Relaxed structures: In3AlN3P

One point defect at a time was put into In3AlN3P: P vacancy; N interstitial. The perfect cell has 32 atoms. Its lattice was held, and the atoms relaxed.

A neutral P vacancy in In3AlN3P (P3m1), 32-atom cell, relaxed in r2SCAN (VASP):
{"group": "P3m1", "cell": {"a": 7.121, "c": 11.937}, "sites": [["Al", "1c", "2/3", "1/3", 0.7315], ["Al", "3d", 0.1675, 0.3351, 0.7353], ["In", "1a", 0, 0, 0.52], ["In", "1a", 0, 0, 0.9593], ["In", "1c", "2/3", "1/3", 0.2809], ["In", "3d", 0.0018, 0.5009, 0.5195], ["In", "3d", 0.1658, 0.3315, 0.2756], ["In", "3d", 0.522, 0.0439, 0.9594], ["N", "1a", 0, 0, 0.3371], ["N", "1a", 0, 0, 0.7758], ["N", "1c", "2/3", "1/3", 0.5751], ["N", "3d", 0.0023, 0.5011, 0.3357], ["N", "3d", 0.1665, 0.333, 0.5786], ["N", "3d", 0.5002, 0.0005, 0.774], ["P", "3d", 0.1712, 0.3424, 0.0603]]}

A neutral P vacancy in In3AlN3P (P3m1), 32-atom cell, relaxed in PBEsol (VASP):
{"group": "P3m1", "cell": {"a": 7.087, "c": 11.941}, "sites": [["Al", "1c", "2/3", "1/3", 0.732], ["Al", "3d", 0.1675, 0.3349, 0.7361], ["In", "1a", 0, 0, 0.5195], ["In", "1a", 0, 0, 0.9595], ["In", "1c", "2/3", "1/3", 0.2821], ["In", "3d", 0.002, 0.501, 0.5191], ["In", "3d", 0.1656, 0.3313, 0.2752], ["In", "3d", 0.523, 0.0461, 0.9587], ["N", "1a", 0, 0, 0.3371], ["N", "1a", 0, 0, 0.7763], ["N", "1c", "2/3", "1/3", 0.5746], ["N", "3d", 0.0023, 0.5012, 0.3354], ["N", "3d", 0.1665, 0.3329, 0.5785], ["N", "3d", 0.5003, 0.0005, 0.7741], ["P", "3d", 0.1724, 0.3447, 0.0608]]}

A neutral N interstitial in In3AlN3P (P3m1), 32-atom cell, relaxed in r2SCAN (VASP):
33
Lattice="3.5604 -6.1668 0 -7.1208 0 0 0 0 -11.9368" pbc="T T T"
N -1.932 -3.249 -11.649
In 1.841 -4.889 -11.422
In -1.979 -5.404 -11.251
In 0.081 -2.521 -11.303
In -3.362 -1.694 -11.231
N 1.804 -5.121 -9.213
N -1.788 -5.177 -9.11
N -0.04 -2.054 -9.116
N -3.587 -1.976 -9.116
Al -0.005 -6.103 -8.683
Al -1.772 -3.072 -8.708
Al 1.752 -3.065 -8.719
Al -0.037 -0.006 -8.702
N -3.571 -6.129 -6.859
N -5.326 -3.068 -6.862
N -1.777 -3.057 -6.854
N 0.036 -6.071 -6.849
In -3.554 -1.979 -6.288
In -1.787 -5.117 -6.207
In 0.021 -2.01 -6.244
In 1.815 -5.104 -6.141
N -3.522 -1.905 -4.153
N -1.727 -5.027 -4.065
N 0.112 -1.889 -4.073
N 1.855 -5.077 -3.973
In -5.273 -2.974 -3.475
In -1.689 -2.878 -3.532
In 0.029 -6.071 -3.355
In -3.451 -6.028 -3.203
P -2.421 -3.605 -1.315
P -4.493 -3.061 -1.077
P -0.033 -5.871 -0.751
P -0.167 -0.429 -0.647

A neutral N interstitial in In3AlN3P (P3m1), 32-atom cell, relaxed in PBEsol (VASP):
33
Lattice="3.5436 -6.1377 0 -7.0872 0 0 0 0 -11.9405" pbc="T T T"
N -1.961 -3.271 -11.641
In 1.86 -4.938 -11.424
In 0.058 -2.553 -11.334
In -3.34 -1.661 -11.255
In -2.007 -5.428 -11.223
N 1.805 -5.09 -9.226
N -0.017 -2.056 -9.154
N -1.775 -5.157 -9.102
N -3.56 -1.962 -9.134
Al 0.007 -6.077 -8.691
Al -1.765 -3.057 -8.734
Al -5.326 -3.04 -8.731
Al -0.024 -0.01 -8.709
N -3.546 -6.1 -6.858
N -5.289 -3.044 -6.866
N -1.761 -3.032 -6.871
N 0.047 -6.037 -6.846
In -3.525 -1.965 -6.269
In -1.769 -5.079 -6.206
In 0.025 -2.003 -6.232
In 1.816 -5.069 -6.137
N -1.706 -4.967 -4.067
N -3.5 -1.886 -4.135
N 0.115 -1.861 -4.071
N 1.855 -5.033 -3.973
In -5.249 -2.943 -3.454
In -1.672 -2.834 -3.48
In 0.035 -6.023 -3.362
In -3.421 -5.973 -3.223
P -2.452 -3.656 -1.308
P -4.541 -3.046 -1.031
P -0.074 -5.782 -0.771
P -0.17 -0.474 -0.698
